Computed properties of Rb3CrBr6 (I4/mmm)

Rb3CrBr6 was built from Rb3FeF6 (I4/mmm) by replacing Fe by Mn, then replacing Mn by Cr, then replacing F by Br.

How was it computed?
VASP relaxed the cell in PBEsol, with PBE PAW potentials (Cr_pv, Br, Rb_sv), a 520 eV cutoff, Gaussian smearing of 0.02 eV. That geometry also served for PBE (GPAW). A copy was also relaxed with local-orbital LDA+U (SIESTA; U = 3.5 eV on Cr 3d).

Computing times, on virtual CPUs of a shared server
Method | k-points | One run
PBEsol (VASP) | 5×5×5 | not given
PBE (GPAW) | 5×5×5 | 4.6 min on 6 CPUs
LDA+U (SIESTA) | 5×5×5 | not given
One run is the wall time to compute the 10-atom cell from scratch, at fixed geometry with those k-points, plus any analysis of its bands, orbitals and charges, which differs between methods.

A machine-learned potential finds that this structure, once disturbed, distorts and gains at least 66 meV per atom. The formation energy's elemental references include the Br2 molecule. The spins were started parallel, and another order may lie lower.

Where are the atoms?
The crystal is tetragonal (I4/mmm). Its primitive cell in POSCAR format:
Rb3CrBr6
1.0
-4.0792 4.0792 5.8484
4.0792 -4.0792 5.8484
4.0792 4.0792 -5.8484
Br Cr Rb
6 1 3
Direct
0 0.3011 0.3011
0 0.6989 0.6989
0.3011 0 0.3011
0.6989 0 0.6989
0.2185 0.2185 0
0.7815 0.7815 0
0 0 0
0.75 0.25 0.5
0.25 0.75 0.5
0.5 0.5 0

Cr has 6 Br at 2.46 to 2.56 Å.

What does the calculation predict?
Method | Band gap (eV) | Formation energy (eV/atom) | Spin moment per atom (μB) | Volume per atom (Å³)
PBEsol | 1.31 | −1.411 | 0.30 | 38.93
LDA+U | 1.34 | n/a | 0.30 | 36.55
PBE | 1.46 | n/a | 0.30 | n/a

In PBEsol the valence edge is mainly Cr d; the conduction edge is mainly Cr d.